Relaxed structures from a DFT study of interstitial Pd in C (Fd-3m)

They can include metastable forms and reference structures, such as a clean host or a free molecule. Learned potentials proposed many of the starting structures, and made any amorphous part.

A periodic cell (C128Pd, charge +3, net moment 1 μB), relaxed in HSE06:
129
Lattice="7.1195 -7.1195 0 7.1195 0 7.1195 0 -7.1195 7.1195" pbc="T T T"
C 6.703 -5.781 1.33
C 1.296 -0.404 1.347
C 4.216 -4.232 1.586
C 2.9 -2.042 1.554
C 7.526 -8.428 2.222
C 5.752 -6.649 2.208
C 2.135 -3.092 2.277
C 3.754 -5.097 2.418
C 6.651 -7.532 3.1
C 8.446 -5.765 3.106
C 6.704 -3.987 3.122
C 1.274 -2.19 3.141
C 4.889 -2.214 3.108
C 3.088 -0.403 3.136
C 4.85 -5.814 3.151
C 2.996 -3.985 3.206
C 7.546 -10.22 3.995
C 5.774 -8.428 3.98
C 9.323 -8.432 4.007
C 3.983 -6.683 4.022
C 7.546 -6.65 3.99
C 2.161 -4.898 4.047
C 5.751 -4.868 3.987
C 3.983 -3.11 4.006
C 6.701 -9.31 4.845
C 4.891 -7.525 4.864
C 8.443 -7.542 4.883
C 3.095 -5.78 4.909
C 6.65 -5.759 4.871
C 10.208 -5.794 4.864
C 1.317 -3.987 4.897
C 4.875 -3.99 4.89
C 8.416 -4.006 4.865
C 3.104 -2.204 4.89
C 6.659 -2.214 4.893
C 4.883 -0.431 4.893
C 5.841 -10.205 5.72
C 4.014 -8.405 5.744
C 7.581 -12.003 5.758
C 9.34 -10.217 5.775
C 7.572 -8.426 5.766
C 11.111 -8.438 5.779
C 2.21 -6.669 5.789
C 9.323 -6.667 5.773
C 5.773 -6.639 5.767
C 3.988 -4.881 5.782
C 7.526 -4.881 5.768
C 5.763 -3.099 5.778
C 5.154 -9.101 6.439
C 10.023 -4.211 6.506
C 6.749 -11.094 6.607
C 6.7 -7.505 6.649
C 8.395 -5.8 6.65
C 8.47 -9.316 6.656
C 10.223 -7.551 6.665
C 3.113 -7.542 6.679
C 1.335 -5.772 6.67
C 4.882 -5.763 6.666
C 12.006 -5.766 6.678
C 3.108 -3.988 6.668
C 6.647 -3.991 6.667
C 4.879 -2.209 6.669
C 8.417 -2.222 6.682
C 6.659 -0.433 6.675
Pd 3.923 -10.078 7.426
C 5.923 -12.014 7.471
C 7.602 -10.2 7.54
C 5.841 -8.38 7.546
C 7.558 -13.783 7.555
C 9.341 -11.998 7.556
C 11.111 -10.218 7.558
C 2.175 -8.418 7.576
C 9.34 -8.436 7.558
C 12.882 -8.439 7.559
C 3.994 -6.652 7.559
C 7.546 -6.655 7.561
C 11.1 -6.668 7.571
C 5.763 -4.878 7.559
C 9.257 -4.937 7.556
C 7.528 -3.103 7.563
C 8.465 -11.103 8.443
C 5.399 -11.02 8.371
C 6.751 -9.264 8.436
C 10.227 -9.329 8.447
C 8.434 -7.559 8.448
C 11.994 -7.552 8.45
C 4.886 -7.535 8.439
C 3.107 -5.765 8.449
C 6.652 -5.769 8.448
C 4.879 -3.988 8.448
C 10.11 -5.873 8.451
C 8.404 -3.993 8.453
C 6.647 -2.207 8.45
C 9.33 -13.766 9.341
C 7.576 -11.995 9.336
C 11.112 -11.998 9.338
C 9.341 -10.216 9.338
C 12.883 -10.219 9.338
C 7.581 -8.417 9.343
C 11.107 -8.444 9.341
C 5.769 -6.658 9.342
C 7.53 -4.887 9.347
C 5.928 -10.124 9.357
C 3.993 -8.414 9.368
C 9.276 -6.712 9.356
C 10.226 -11.109 10.224
C 8.454 -9.33 10.232
C 12.001 -9.327 10.223
C 6.661 -7.55 10.231
C 10.213 -7.571 10.24
C 4.881 -5.767 10.227
C 8.411 -5.785 10.244
C 6.652 -3.988 10.229
C 11.119 -13.778 11.12
C 9.33 -12 11.108
C 12.888 -12.001 11.118
C 7.558 -10.215 11.124
C 11.114 -10.22 11.112
C 9.329 -8.45 11.13
C 5.771 -8.44 11.124
C 7.536 -6.67 11.13
C 12.006 -11.099 11.996
C 10.232 -9.34 12.002
C 8.44 -7.559 12.019
C 6.66 -5.77 12.012
C 12.89 -13.782 12.903
C 11.112 -12.026 12.877
C 9.294 -10.238 12.879
C 7.543 -8.444 12.904

A periodic cell (C128Pd, charge +2), relaxed in HSE06:
129
Lattice="7.1195 -7.1195 0 7.1195 0 7.1195 0 -7.1195 7.1195" pbc="T T T"
C 6.694 -5.781 1.333
C 3.138 -2.217 1.343
C 1.36 -0.451 1.331
C 4.918 -3.956 1.383
C 7.589 -8.457 2.222
C 5.817 -6.674 2.22
C 4.031 -4.892 2.24
C 2.247 -3.119 2.234
C 6.708 -7.562 3.11
C 4.928 -5.79 3.114
C 8.488 -5.792 3.109
C 3.14 -4.014 3.122
C 6.711 -4.024 3.106
C 4.928 -2.268 3.087
C 1.363 -2.222 3.115
C 3.144 -0.451 3.111
C 7.579 -10.213 4.005
C 9.373 -8.457 4.003
C 5.813 -8.443 3.996
C 4.042 -6.681 3.998
C 7.598 -6.678 3.999
C 2.264 -4.912 4.013
C 5.819 -4.908 4
C 4.035 -3.137 4
C 4.929 -0.615 4.787
C 6.702 -9.325 4.893
C 4.929 -7.563 4.892
C 8.491 -7.562 4.89
C 3.154 -5.798 4.894
C 6.71 -5.793 4.891
C 10.266 -5.78 4.902
C 1.376 -3.984 4.898
C 4.929 -4.026 4.889
C 8.492 -4.024 4.89
C 6.729 -2.289 4.873
C 3.143 -2.242 4.883
C 5.801 -10.197 5.781
C 9.391 -10.223 5.785
C 11.152 -8.503 5.768
C 4.035 -8.449 5.782
C 7.599 -8.445 5.78
C 2.271 -6.693 5.775
C 5.818 -6.678 5.781
C 9.381 -6.672 5.781
C 4.038 -4.909 5.78
C 7.598 -4.908 5.781
C 5.822 -3.148 5.776
C 7.713 -11.873 5.942
C 6.703 -11.07 6.704
C 4.92 -9.325 6.682
C 8.499 -9.331 6.665
C 3.151 -7.57 6.678
C 6.71 -7.563 6.671
C 10.293 -7.551 6.651
C 1.373 -5.796 6.681
C 4.929 -5.794 6.672
C 8.487 -5.789 6.674
C 3.149 -4.017 6.666
C 6.71 -4.025 6.673
C 10.217 -3.963 6.695
C 4.93 -2.26 6.666
C 8.505 -2.267 6.681
C 6.769 -0.613 6.7
C 11.909 -5.543 6.872
C 7.578 -13.811 7.55
C 9.398 -8.45 7.544
C 9.385 -12.022 7.569
C 4.022 -10.209 7.578
C 7.612 -10.205 7.574
C 11.154 -10.249 7.551
C 2.252 -8.461 7.564
C 12.943 -8.51 7.576
C 5.818 -8.447 7.564
C 4.037 -6.679 7.563
C 7.6 -6.68 7.559
C 11.143 -6.647 7.587
C 5.814 -4.905 7.559
C 9.357 -4.894 7.575
C 7.592 -3.138 7.57
C 5.809 -11.907 7.656
C 8.49 -11.129 8.446
C 6.708 -9.35 8.443
C 10.275 -9.348 8.437
C 8.504 -7.575 8.43
C 12.064 -7.558 8.437
C 3.138 -5.793 8.442
C 4.92 -4.008 8.436
C 4.928 -7.567 8.458
C 6.707 -5.794 8.45
C 10.258 -5.782 8.466
C 8.476 -4.014 8.47
C 6.703 -2.239 8.455
C 9.37 -13.8 9.338
C 7.6 -12.024 9.336
C 11.122 -12.011 9.308
C 5.817 -10.236 9.349
C 9.379 -10.245 9.326
C 12.921 -10.205 9.31
C 4.036 -8.46 9.345
C 7.622 -8.498 9.298
C 11.164 -8.448 9.321
C 5.826 -6.675 9.339
C 9.404 -6.692 9.315
C 7.573 -4.908 9.348
C 10.255 -11.119 10.22
C 8.504 -9.376 10.217
C 12.039 -9.32 10.216
C 6.731 -7.648 10.187
C 10.288 -7.577 10.22
C 4.877 -5.764 10.201
C 8.531 -5.82 10.212
C 6.665 -3.944 10.203
C 12.683 -11.762 10.971
C 7.855 -6.972 10.96
C 11.161 -13.803 11.119
C 9.377 -12.021 11.114
C 7.61 -10.273 11.108
C 11.111 -10.177 11.108
C 5.831 -8.562 11.051
C 9.428 -8.511 11.112
Pd 6.782 -5.759 11.742
C 11.955 -11.015 12
C 10.268 -9.344 12.012
C 8.574 -7.669 12.005
C 5.923 -7.203 12.807
C 11.062 -11.902 12.901
C 9.367 -10.237 12.903
C 7.654 -8.555 12.899
C 12.656 -13.111 13.017

A periodic cell (C128Pd, charge +1, net moment 1 μB), relaxed in HSE06:
129
Lattice="7.1195 -7.1195 0 7.1195 0 7.1195 0 -7.1195 7.1195" pbc="T T T"
C 6.684 -5.78 1.32
C 3.134 -2.214 1.347
C 1.36 -0.448 1.328
C 4.909 -3.953 1.386
C 7.588 -8.454 2.218
C 5.814 -6.671 2.211
C 4.024 -4.891 2.237
C 2.242 -3.118 2.235
C 6.705 -7.559 3.104
C 4.924 -5.79 3.109
C 8.487 -5.791 3.107
C 3.132 -4.016 3.123
C 6.707 -4.027 3.103
C 4.924 -2.271 3.091
C 1.361 -2.216 3.115
C 3.15 -0.445 3.12
C 7.579 -10.205 4.006
C 9.374 -8.454 4.005
C 5.811 -8.439 3.994
C 4.038 -6.68 3.995
C 7.596 -6.676 3.997
C 2.253 -4.912 4.017
C 5.815 -4.91 3.997
C 4.028 -3.139 4.001
C 4.931 -0.626 4.812
C 6.699 -9.319 4.895
C 4.925 -7.561 4.89
C 8.489 -7.559 4.89
C 3.146 -5.799 4.892
C 6.708 -5.793 4.889
C 10.271 -5.776 4.912
C 1.372 -3.971 4.908
C 4.925 -4.028 4.888
C 8.493 -4.026 4.889
C 6.73 -2.298 4.871
C 3.139 -2.244 4.888
C 5.798 -10.188 5.788
C 9.387 -10.221 5.785
C 11.149 -8.509 5.766
C 4.031 -8.447 5.782
C 7.597 -8.441 5.782
C 2.259 -6.693 5.771
C 5.814 -6.677 5.781
C 9.38 -6.671 5.78
C 4.034 -4.91 5.781
C 7.597 -4.91 5.78
C 5.821 -3.153 5.775
C 7.684 -11.852 5.948
C 10.292 -7.552 6.648
C 6.696 -11.049 6.722
C 4.915 -9.319 6.684
C 8.496 -9.327 6.668
C 3.144 -7.566 6.676
C 6.706 -7.561 6.673
C 1.364 -5.788 6.682
C 4.925 -5.794 6.673
C 8.486 -5.789 6.675
C 3.147 -4.017 6.667
C 6.709 -4.028 6.673
C 10.209 -3.953 6.689
C 4.931 -2.263 6.665
C 8.51 -2.274 6.677
C 6.794 -0.63 6.672
C 11.889 -5.521 6.817
C 7.577 -13.814 7.537
C 9.397 -8.448 7.544
C 9.381 -12.023 7.569
C 11.155 -10.251 7.552
C 4.015 -10.204 7.581
C 7.603 -10.199 7.577
C 2.251 -8.461 7.564
C 12.952 -8.506 7.559
C 5.814 -8.446 7.567
C 4.034 -6.679 7.566
C 7.598 -6.679 7.56
C 11.147 -6.636 7.563
C 5.813 -4.907 7.562
C 9.355 -4.89 7.574
C 7.593 -3.139 7.57
C 5.783 -11.901 7.651
C 8.487 -11.129 8.445
C 6.706 -9.352 8.443
C 10.276 -9.348 8.435
C 8.501 -7.577 8.429
C 12.067 -7.55 8.419
C 3.14 -5.79 8.447
C 4.922 -4.01 8.441
C 6.703 -2.236 8.449
C 4.926 -7.564 8.462
C 6.704 -5.795 8.455
C 10.259 -5.783 8.457
C 8.472 -4.016 8.471
C 9.373 -13.799 9.341
C 7.595 -12.026 9.329
C 11.132 -12.016 9.321
C 5.811 -10.236 9.349
C 9.381 -10.249 9.326
C 12.924 -10.203 9.309
C 4.034 -8.458 9.35
C 7.612 -8.508 9.292
C 11.167 -8.444 9.311
C 5.828 -6.68 9.348
C 9.401 -6.69 9.313
C 7.571 -4.908 9.351
C 10.259 -11.122 10.223
C 8.504 -9.382 10.214
C 12.04 -9.318 10.213
C 6.732 -7.67 10.175
C 10.289 -7.578 10.215
C 4.894 -5.764 10.225
C 8.523 -5.828 10.21
C 6.664 -3.936 10.207
C 7.838 -7.007 10.941
C 12.712 -11.763 11.003
C 11.176 -13.804 11.14
C 9.38 -12.025 11.116
C 7.609 -10.279 11.105
C 11.118 -10.182 11.111
C 5.824 -8.569 11.057
C 9.432 -8.516 11.109
Pd 6.84 -5.758 11.743
C 11.962 -11.017 12.009
C 10.271 -9.348 12.009
C 8.573 -7.684 11.997
C 5.955 -7.209 12.783
C 11.056 -11.896 12.924
C 9.366 -10.237 12.905
C 7.669 -8.575 12.896
C 12.777 -13.105 13.073

A periodic cell (C128Pd), relaxed in HSE06:
129
Lattice="7.1195 -7.1195 0 7.1195 0 7.1195 0 -7.1195 7.1195" pbc="T T T"
C 4.867 -3.941 1.245
C 6.67 -5.775 1.333
C 3.101 -2.186 1.298
C 1.333 -0.429 1.316
C 3.858 -4.723 2.067
C 7.587 -8.493 2.188
C 5.852 -6.79 2.217
C 2.161 -3.061 2.174
C 6.739 -7.697 3.037
C 3.003 -3.896 3.013
C 8.425 -5.774 3.108
C 1.327 -2.215 3.087
C 4.876 -2.142 3.063
C 3.103 -0.418 3.095
C 5.255 -6.274 3.439
Pd 5.137 -4.469 3.503
C 7.54 -6.776 3.932
C 3.874 -2.966 3.867
C 7.57 -10.241 3.985
C 5.779 -8.537 3.988
C 9.328 -8.431 3.987
C 4.016 -6.79 4.041
C 2.236 -4.867 3.966
C 6.301 -6.237 4.556
C 6.678 -9.377 4.879
C 4.818 -7.724 4.941
C 8.436 -7.564 4.868
C 3.162 -5.768 4.869
C 10.215 -5.764 4.874
C 1.349 -4.001 4.874
C 8.482 -3.911 4.873
C 3.107 -2.191 4.869
C 6.674 -2.181 4.882
C 4.888 -0.415 4.879
C 6.388 -4.919 4.972
C 5.195 -4.182 5.332
C 9.307 -6.643 5.748
C 7.57 -12.003 5.766
C 5.779 -10.245 5.771
C 9.361 -10.228 5.756
C 3.963 -8.516 5.792
C 7.564 -8.467 5.761
C 11.115 -8.421 5.767
C 5.7 -6.845 5.78
C 2.239 -6.649 5.761
C 7.554 -4.662 5.796
C 4.034 -4.924 5.862
C 5.828 -3.014 5.906
C 8.469 -9.339 6.643
C 6.666 -7.587 6.647
C 8.395 -5.737 6.607
C 10.22 -3.98 6.64
C 6.678 -11.121 6.658
C 4.883 -9.348 6.654
C 3.113 -7.556 6.659
C 10.22 -7.532 6.653
C 1.345 -5.766 6.654
C 4.894 -5.843 6.704
C 12.007 -5.768 6.657
C 3.131 -3.994 6.668
C 4.885 -2.167 6.689
C 8.459 -2.182 6.662
C 6.672 -0.415 6.661
C 6.734 -3.871 6.78
C 7.564 -13.77 7.548
C 5.769 -12.002 7.549
C 9.354 -11.996 7.543
C 3.991 -10.195 7.513
C 7.576 -10.216 7.527
C 2.22 -8.416 7.54
C 5.783 -8.44 7.533
C 9.344 -8.433 7.538
C 7.543 -6.646 7.518
C 9.306 -4.867 7.514
C 11.125 -10.213 7.556
C 12.898 -8.42 7.562
C 4.002 -6.681 7.571
C 11.118 -6.647 7.552
C 5.805 -4.883 7.574
C 7.585 -3.051 7.602
C 8.477 -11.106 8.414
C 6.699 -9.281 8.388
C 10.237 -9.328 8.434
C 12.013 -7.556 8.448
C 4.893 -7.547 8.434
C 8.461 -7.525 8.417
C 3.11 -5.773 8.444
C 6.678 -5.77 8.443
C 10.217 -5.749 8.415
C 4.894 -3.999 8.442
C 8.441 -3.97 8.433
C 6.679 -2.207 8.449
C 5.829 -10.127 9.242
C 9.329 -13.773 9.334
C 7.59 -11.99 9.305
C 11.116 -12.003 9.33
C 9.348 -10.21 9.319
C 12.902 -10.237 9.326
C 11.123 -8.453 9.326
C 3.995 -8.405 9.302
C 7.574 -8.404 9.305
C 5.781 -6.657 9.328
C 9.353 -6.644 9.319
C 7.568 -4.881 9.326
C 6.846 -10.968 10.084
C 10.221 -11.117 10.215
C 12.006 -9.371 10.212
C 8.478 -9.283 10.199
C 10.243 -7.559 10.211
C 6.677 -7.536 10.214
C 4.889 -5.77 10.218
C 8.464 -5.765 10.214
C 6.676 -4.003 10.217
C 11.11 -13.771 11.106
C 9.319 -11.994 11.116
C 12.9 -12.006 11.107
C 7.606 -10.151 11.085
C 11.109 -10.24 11.106
C 5.772 -8.42 11.106
C 9.351 -8.426 11.098
C 7.569 -6.651 11.103
C 12.007 -11.124 11.996
C 10.22 -9.345 11.996
C 8.465 -7.534 11.991
C 6.677 -5.769 11.996
C 12.899 -13.771 12.888
C 11.109 -12.002 12.884
C 9.347 -10.193 12.879
C 7.567 -8.414 12.886

A periodic cell (C128Pd, charge -1, net moment 1 μB), relaxed in HSE06:
129
Lattice="7.1195 -7.1195 0 7.1195 0 7.1195 0 -7.1195 7.1195" pbc="T T T"
C 4.87 -3.931 1.246
C 6.666 -5.771 1.334
C 3.101 -2.182 1.295
C 1.331 -0.427 1.315
C 3.88 -4.717 2.073
C 7.589 -8.493 2.189
C 5.853 -6.787 2.22
C 2.167 -3.062 2.175
C 6.74 -7.696 3.038
C 3.018 -3.891 3.014
C 4.873 -2.131 3.044
C 8.412 -5.765 3.107
C 1.331 -2.215 3.086
C 3.101 -0.412 3.092
C 5.259 -6.289 3.451
Pd 5.1 -4.502 3.566
C 3.892 -2.948 3.848
C 7.535 -6.775 3.937
C 7.573 -10.241 3.985
C 5.779 -8.54 3.988
C 9.33 -8.428 3.987
C 4.017 -6.801 4.046
C 2.242 -4.866 3.965
C 6.296 -6.25 4.57
C 6.68 -9.378 4.878
C 4.812 -7.735 4.944
C 8.437 -7.561 4.867
C 3.159 -5.777 4.872
C 10.213 -5.762 4.872
C 1.354 -4.001 4.872
C 8.472 -3.915 4.868
C 3.117 -2.19 4.858
C 6.667 -2.186 4.878
C 4.888 -0.415 4.875
C 6.383 -4.945 5.027
C 5.228 -4.219 5.372
C 9.309 -6.642 5.75
C 7.57 -12.001 5.764
C 5.779 -10.245 5.769
C 9.369 -10.226 5.75
C 3.958 -8.522 5.793
C 7.566 -8.466 5.759
C 11.117 -8.422 5.764
C 5.692 -6.863 5.782
C 2.232 -6.653 5.761
C 7.561 -4.666 5.803
C 4.033 -4.935 5.864
C 5.834 -3.021 5.908
C 8.472 -9.339 6.64
C 6.666 -7.588 6.646
C 8.401 -5.735 6.613
C 10.219 -3.978 6.638
C 6.677 -11.12 6.656
C 4.881 -9.348 6.652
C 3.109 -7.558 6.659
C 10.223 -7.531 6.653
C 4.887 -5.854 6.709
C 1.343 -5.766 6.653
C 12.007 -5.765 6.657
C 3.135 -3.997 6.663
C 4.889 -2.171 6.687
C 8.457 -2.182 6.661
C 6.671 -0.415 6.659
C 6.743 -3.871 6.788
C 7.56 -13.768 7.549
C 5.768 -11.997 7.55
C 9.355 -11.994 7.537
C 3.993 -10.194 7.51
C 7.576 -10.214 7.523
C 2.218 -8.416 7.538
C 5.783 -8.435 7.528
C 9.346 -8.433 7.537
C 7.544 -6.646 7.518
C 9.313 -4.868 7.518
C 11.127 -10.215 7.553
C 12.898 -8.421 7.561
C 3.996 -6.683 7.572
C 11.121 -6.646 7.554
C 5.807 -4.886 7.578
C 7.59 -3.049 7.606
C 8.478 -11.109 8.407
C 6.691 -9.275 8.38
C 10.237 -9.329 8.434
C 12.016 -7.556 8.449
C 4.891 -7.542 8.43
C 8.463 -7.524 8.416
C 3.106 -5.772 8.443
C 6.68 -5.77 8.445
C 10.227 -5.74 8.422
C 4.895 -4 8.442
C 8.447 -3.969 8.435
C 6.681 -2.206 8.45
C 5.822 -10.119 9.235
C 9.322 -13.766 9.334
C 7.578 -11.971 9.3
C 11.114 -12.003 9.329
C 9.346 -10.211 9.317
C 12.903 -10.237 9.326
C 11.124 -8.453 9.325
C 3.995 -8.394 9.295
C 7.573 -8.403 9.303
C 5.781 -6.655 9.326
C 9.359 -6.642 9.319
C 7.571 -4.88 9.327
C 6.843 -10.921 10.037
C 10.218 -11.117 10.213
C 12.007 -9.372 10.211
C 8.475 -9.281 10.201
C 10.245 -7.561 10.213
C 6.677 -7.535 10.212
C 4.888 -5.769 10.217
C 8.469 -5.763 10.214
C 6.678 -4.003 10.217
C 11.109 -13.769 11.105
C 9.313 -11.992 11.114
C 12.9 -12.005 11.105
C 7.592 -10.153 11.07
C 11.107 -10.241 11.104
C 5.77 -8.419 11.099
C 9.349 -8.426 11.096
C 7.569 -6.65 11.101
C 12.006 -11.124 11.995
C 10.216 -9.347 11.995
C 8.461 -7.536 11.99
C 6.677 -5.768 11.995
C 12.897 -13.769 12.886
C 11.108 -12.001 12.883
C 9.341 -10.195 12.874
C 7.562 -8.417 12.882

A periodic cell (C128Pd, charge -2), relaxed in HSE06:
129
Lattice="7.1195 -7.1195 0 7.1195 0 7.1195 0 -7.1195 7.1195" pbc="T T T"
C 4.873 -3.924 1.246
C 6.662 -5.766 1.338
C 3.102 -2.182 1.295
C 1.328 -0.425 1.316
C 3.896 -4.715 2.078
C 7.589 -8.492 2.191
C 5.848 -6.781 2.226
C 2.174 -3.064 2.178
C 6.737 -7.693 3.039
C 3.032 -3.893 3.018
C 4.876 -2.126 3.034
C 8.405 -5.759 3.105
C 1.334 -2.215 3.086
C 3.1 -0.409 3.089
C 5.25 -6.301 3.464
Pd 5.094 -4.512 3.589
C 3.906 -2.942 3.838
C 7.531 -6.771 3.938
C 7.576 -10.242 3.985
C 5.779 -8.541 3.989
C 9.332 -8.427 3.986
C 2.248 -4.868 3.968
C 4.015 -6.811 4.054
C 6.287 -6.254 4.574
C 6.681 -9.378 4.877
C 8.436 -7.559 4.865
C 3.154 -5.786 4.878
C 10.211 -5.76 4.871
C 1.357 -4.003 4.871
C 8.466 -3.913 4.863
C 3.123 -2.191 4.85
C 6.662 -2.19 4.875
C 4.888 -0.414 4.873
C 4.806 -7.743 4.95
C 6.373 -4.949 5.038
C 5.226 -4.24 5.397
C 9.374 -10.228 5.747
C 9.308 -6.641 5.749
C 7.571 -12.002 5.764
C 5.78 -10.244 5.769
C 3.955 -8.527 5.797
C 7.567 -8.466 5.758
C 11.119 -8.422 5.763
C 5.686 -6.867 5.783
C 2.223 -6.659 5.765
C 7.558 -4.662 5.796
C 4.03 -4.945 5.868
C 5.831 -3.028 5.906
C 8.474 -9.34 6.637
C 6.665 -7.587 6.644
C 8.401 -5.733 6.612
C 10.219 -3.977 6.637
C 6.678 -11.12 6.655
C 4.881 -9.347 6.653
C 3.103 -7.562 6.661
C 10.224 -7.531 6.652
C 4.881 -5.861 6.714
C 1.341 -5.768 6.655
C 12.008 -5.763 6.657
C 3.138 -4.003 6.661
C 4.89 -2.173 6.686
C 8.454 -2.183 6.659
C 6.67 -0.414 6.66
C 6.742 -3.873 6.79
C 5.768 -11.993 7.55
C 9.359 -11.993 7.531
C 3.994 -10.193 7.509
C 7.577 -10.213 7.522
C 2.214 -8.418 7.54
C 5.785 -8.432 7.524
C 9.347 -8.433 7.536
C 7.546 -6.645 7.516
C 9.315 -4.867 7.518
C 7.555 -13.764 7.553
C 11.128 -10.216 7.552
C 12.898 -8.421 7.561
C 3.993 -6.687 7.573
C 11.121 -6.644 7.555
C 5.807 -4.887 7.58
C 7.591 -3.05 7.607
C 8.482 -11.113 8.402
C 6.688 -9.272 8.376
C 10.239 -9.33 8.434
C 4.891 -7.541 8.427
C 8.465 -7.522 8.417
C 3.104 -5.772 8.441
C 6.681 -5.77 8.445
C 10.233 -5.734 8.425
C 4.895 -4.001 8.442
C 8.45 -3.968 8.437
C 12.018 -7.553 8.451
C 6.682 -2.206 8.45
C 5.827 -10.117 9.233
C 9.317 -13.762 9.335
C 7.574 -11.95 9.298
C 11.112 -12.003 9.329
C 9.346 -10.21 9.315
C 12.904 -10.238 9.326
C 11.126 -8.453 9.326
C 3.997 -8.389 9.292
C 7.574 -8.402 9.301
C 5.782 -6.655 9.325
C 9.363 -6.639 9.321
C 7.574 -4.881 9.328
C 6.862 -10.896 10.013
C 10.217 -11.116 10.212
C 12.007 -9.372 10.212
C 8.478 -9.277 10.204
C 10.247 -7.561 10.217
C 6.678 -7.534 10.21
C 4.888 -5.769 10.216
C 8.472 -5.762 10.216
C 6.68 -4.003 10.217
C 7.59 -10.151 11.048
C 11.108 -13.767 11.105
C 9.309 -11.991 11.112
C 12.9 -12.005 11.105
C 11.106 -10.242 11.104
C 5.771 -8.418 11.095
C 9.351 -8.422 11.094
C 7.569 -6.65 11.101
C 12.006 -11.123 11.994
C 10.213 -9.348 11.995
C 8.457 -7.54 11.991
C 6.678 -5.767 11.995
C 12.897 -13.769 12.886
C 11.107 -12 12.882
C 9.337 -10.197 12.871
C 7.556 -8.422 12.879

A periodic cell (C128Pd, charge +4), relaxed in HSE06:
129
Lattice="7.1195 -7.1195 0 7.1195 0 7.1195 0 -7.1195 7.1195" pbc="T T T"
C 3.084 -2.229 1.33
C 1.288 -0.455 1.31
C 6.684 -5.767 1.367
C 4.892 -3.986 1.358
C 7.529 -8.461 2.219
C 5.782 -6.669 2.237
C 4.005 -4.893 2.234
C 2.206 -3.123 2.231
C 2.879 -0.547 3.015
C 6.665 -7.561 3.118
C 4.896 -5.78 3.122
C 8.437 -5.787 3.124
C 3.111 -4.01 3.114
C 6.684 -4.006 3.124
C 1.288 -2.25 3.105
C 4.907 -2.288 3.069
C 9.267 -8.501 3.998
C 5.782 -8.443 4.01
C 4.009 -6.67 4.009
C 7.551 -6.67 4.009
C 2.236 -4.891 4.011
C 5.786 -4.894 4.008
C 4 -3.135 3.992
C 7.576 -10.211 4.051
C 4.732 -0.739 4.582
C 6.684 -9.312 4.912
C 4.897 -7.557 4.898
C 8.437 -7.556 4.892
C 3.124 -5.781 4.898
C 6.67 -5.78 4.899
C 1.371 -3.982 4.911
C 4.896 -4.009 4.891
C 8.433 -3.978 4.915
C 3.082 -2.256 4.875
C 6.69 -2.239 4.892
C 10.032 -5.597 5.083
C 11.101 -8.488 5.732
C 5.82 -10.165 5.847
C 9.358 -10.227 5.795
C 4.005 -8.445 5.786
C 7.576 -8.434 5.798
C 2.236 -6.668 5.788
C 5.786 -6.671 5.786
C 9.325 -6.669 5.799
C 4.01 -4.894 5.785
C 7.552 -4.887 5.792
C 5.785 -3.118 5.777
C 7.667 -11.939 5.861
C 6.711 -11.083 6.716
C 4.892 -9.322 6.693
C 8.474 -9.329 6.68
C 3.111 -7.565 6.668
C 6.684 -7.555 6.673
C 10.253 -7.549 6.657
C 1.37 -5.77 6.697
C 4.896 -5.788 6.67
C 8.433 -5.764 6.699
C 3.128 -4.003 6.677
C 6.665 -4.002 6.676
C 4.893 -2.228 6.651
C 8.437 -2.211 6.678
C 6.673 -0.48 6.676
C 12.04 -5.749 6.823
C 10.188 -3.915 6.764
C 5.809 -8.461 7.548
C 4 -6.688 7.543
C 7.576 -13.748 7.587
C 5.819 -11.953 7.633
C 9.358 -12.005 7.572
C 4.001 -10.2 7.598
C 7.597 -10.209 7.591
C 11.129 -10.236 7.562
C 12.884 -8.456 7.565
C 2.206 -8.447 7.556
C 9.368 -8.447 7.562
C 7.577 -6.673 7.567
C 11.13 -6.678 7.596
C 5.785 -4.901 7.561
C 9.325 -4.883 7.597
C 7.549 -3.113 7.565
C 4.906 -7.61 8.389
C 3.082 -5.806 8.423
C 6.691 -5.787 8.438
C 6.654 -2.23 8.447
C 8.474 -11.12 8.47
C 6.696 -9.337 8.461
C 10.253 -9.344 8.456
C 8.477 -7.558 8.452
C 12.016 -7.567 8.468
C 10.233 -5.778 8.47
C 4.893 -4.029 8.451
C 8.438 -4.001 8.466
C 9.267 -13.801 9.298
C 11.102 -12.067 9.311
C 5.809 -10.25 9.337
C 12.885 -10.233 9.341
C 4.025 -8.522 9.277
C 7.6 -8.456 9.343
C 11.128 -8.45 9.349
C 5.852 -6.727 9.267
C 7.573 -4.904 9.348
C 7.575 -12.001 9.365
C 9.367 -10.237 9.353
C 9.354 -6.672 9.351
C 4.73 -6.102 9.934
C 10.253 -11.142 10.25
C 8.477 -9.346 10.241
C 12.016 -9.331 10.231
C 6.708 -7.576 10.222
C 10.243 -7.559 10.239
C 8.471 -5.779 10.238
C 6.673 -4.003 10.197
C 4.038 -7.185 10.614
C 9.324 -11.999 11.13
C 7.576 -10.232 11.126
C 11.13 -10.202 11.121
C 5.851 -8.531 11.07
C 9.354 -8.448 11.127
C 7.602 -6.665 11.133
C 13.171 -11.732 11.314
Pd 11.892 -13.076 11.83
C 12.042 -10.975 12.047
C 10.233 -9.328 12.02
C 8.471 -7.56 12.019
C 6.845 -5.714 12.084
C 9.325 -10.202 12.916
C 7.572 -8.449 12.894
C 11.017 -11.867 13.056
C 13.164 -13.607 13.178
